Relaxed structures: Ca2BiSbO6

The amount of S in Ca2BiSbO6 was varied, by putting it in place of one O atom in cells of 70, 40 and 10 atoms. In each cell the atoms and the lattice relaxed.

Ca2BiSbO6 (R-3), relaxed in HISS:
{"group": "R-3", "cell": {"a": 5.835, "c": 14.069}, "sites": [["Bi", "3a", 0, 0, 0], ["Ca", "6c", 0, 0, 0.2755], ["O", "18f", 0.0335, 0.7461, 0.5836], ["Sb", "3b", 0, 0, 0.5]]}

S substituting for O in Ca2BiSbO6 (R-3), 2.38% S, relaxed in PBEsol:
70
Lattice="-2.927 -8.4815 4.6759 5.9168 -6.8841 -4.8139 8.7573 1.7094 4.6846" pbc="T T T"
O 8.16 -7.116 -1.311
O 4.608 -8.732 -1.238
Ca 5.841 -6.77 -1.198
O 4.879 -4.681 -1.182
Bi 8.848 -5.196 -0.157
Bi 5.859 -10.244 -0.109
Bi 2.983 -5.162 0.054
Ca 8.841 -8.517 0.616
Ca 5.849 -13.705 0.66
Ca 2.899 -8.598 0.71
O 6.905 -5.794 0.834
Ca 5.92 -3.493 0.752
Ca 0.096 -3.373 0.809
Ca 11.697 -3.423 0.779
O 4.424 -6.945 0.856
O 1.37 -11.761 1.045
O 3.901 -10.645 1.033
O 12.523 -8.126 0.985
O 10.194 -6.664 1.012
O 3.62 -3.036 0.988
O 7.157 -11.89 1.128
O 9.635 -10.596 1.053
O 0.651 -8.316 1.103
O 0.914 -5.518 1.139
O 7.196 -1.596 1.114
O 1.359 -1.483 1.1
O 3.606 -13.45 1.152
O 9.402 -3.294 1.193
O 3.929 -0.317 1.196
O 6.674 -8.658 1.287
O 12.783 -5.376 1.261
Sb 5.954 -7.025 2.122
Sb 8.825 -11.958 2.268
Sb 2.939 -11.9 2.277
Sb -0.033 -6.846 2.305
Sb 11.765 -6.778 2.256
Sb 8.784 -1.755 2.326
Sb 2.959 -1.688 2.302
S 5.059 -4.937 3.008
O 10.467 -12.035 3.404
O 2.284 -10.357 3.391
O 10.831 -8.146 3.397
O 7.468 -6.942 3.442
O 8.03 -13.303 3.497
O 4.501 -12.048 3.499
O 8.118 -10.555 3.54
O -0.952 -8.151 3.511
O 4.974 -8.113 3.493
O 1.553 -6.992 3.529
O -0.717 -5.389 3.513
O 11.042 -5.356 3.508
O 1.947 -2.987 3.452
O 10.398 -1.935 3.536
O 8.163 -0.197 3.454
O 7.815 -2.951 3.622
O 4.514 -1.818 3.588
Ca 0.006 -10.23 3.791
Ca 5.861 -10.229 3.805
Ca 11.728 -10.222 3.841
Ca 8.756 -5.058 3.841
Ca 5.882 -0.025 3.84
Ca 2.632 -5.069 4.039
Bi 8.78 -8.533 4.546
Bi 2.916 -8.5 4.653
Bi 5.859 -3.274 4.879
Ca 5.861 -6.892 5.426
O 7.154 -5.032 5.748
O 6.836 -8.964 5.769
O 3.613 -6.498 5.811
Bi 5.811 -6.75 9.327

S substituting for O in Ca2BiSbO6 (R-3), 16.7% S, relaxed in PBEsol (doubtful):
10
Lattice="3.2289 -2.1259 -4.9871 -2.6549 -1.9732 -4.6864 0.1538 3.4158 -4.5928" pbc="T T T"
Bi 0.746 -0.612 -14.041
Ca 0.042 -0.492 -10.447
O 1.25 -1.777 -8.512
O -1.08 -0.373 -8.457
O 1.633 1.015 -7.995
Sb 0.472 -0.535 -7.221
S -0.547 1.606 -6.162
O -0.625 -1.664 -6.001
O 1.832 -0.607 -5.765
Ca 0.282 -0.318 -3.864

S substituting for O in Ca2BiSbO6 (R-3), 16.7% S, relaxed in r2SCAN:
10
Lattice="3.2353 -2.157 -5.0255 -2.6477 -1.9883 -4.7203 0.1471 3.4244 -4.615" pbc="T T T"
Bi 0.732 -0.649 -14.146
Ca 0.039 -0.51 -10.521
O 1.257 -1.811 -8.539
O -1.05 -0.362 -8.508
O 1.632 0.98 -8.057
Sb 0.482 -0.562 -7.276
S -0.538 1.585 -6.165
O -0.63 -1.695 -6.107
O 1.826 -0.633 -5.813
Ca 0.289 -0.309 -3.854

S substituting for O in Ca2BiSbO6 (R-3), 16.7% S, relaxed in HISS:
10
Lattice="3.1144 -2.1833 -5.0843 -2.6666 -1.9603 -4.8744 0.0327 3.3587 -4.6935" pbc="T T T"
Ca -0.204 -0.519 -10.875
Bi 0.46 -4.019 -9.827
O -1.016 -0.203 -8.778
O 1.147 -1.953 -8.53
O 1.566 0.873 -8.141
Sb 0.36 -0.584 -7.451
O -0.955 -1.751 -6.618
S -0.632 1.426 -6.125
O 1.56 -0.729 -5.873
Ca 0.325 -0.216 -3.676
